Relaxed structures: Si4Ge3Sn

In Si4Ge3Sn, a fraction x of the Ge atoms was replaced by C. Every composition used one cell of 16 atoms with 6 of these sites, and the atoms and the lattice relaxed.

Si4Ge2CSn (P3m1), relaxed in PBE:
{"group": "P3m1", "cell": {"a": 3.832, "c": 12.82}, "sites": [["C", "1a", 0, 0, 0.392], ["Ge", "1a", 0, 0, 0.9171], ["Ge", "1b", "1/3", "2/3", 0.8435], ["Si", "1a", 0, 0, 0.1054], ["Si", "1b", "1/3", "2/3", 0.6569], ["Si", "1c", "2/3", "1/3", 0.1671], ["Si", "1c", "2/3", "1/3", 0.3533], ["Sn", "1a", 0, 0, 0.5648]]}

Si4C3Sn (P3m1), relaxed in PBE:
{"group": "P3m1", "cell": {"a": 2.877, "c": 15.085}, "sites": [["C", "1a", 0, 0, 0.3831], ["C", "1a", 0, 0, 0.9052], ["C", "1b", "1/3", "2/3", 0.8753], ["Si", "1a", 0, 0, 0.0384], ["Si", "1b", "1/3", "2/3", 0.7432], ["Si", "1c", "2/3", "1/3", 0.1789], ["Si", "1c", "2/3", "1/3", 0.3408], ["Sn", "1a", 0, 0, 0.5351]]}
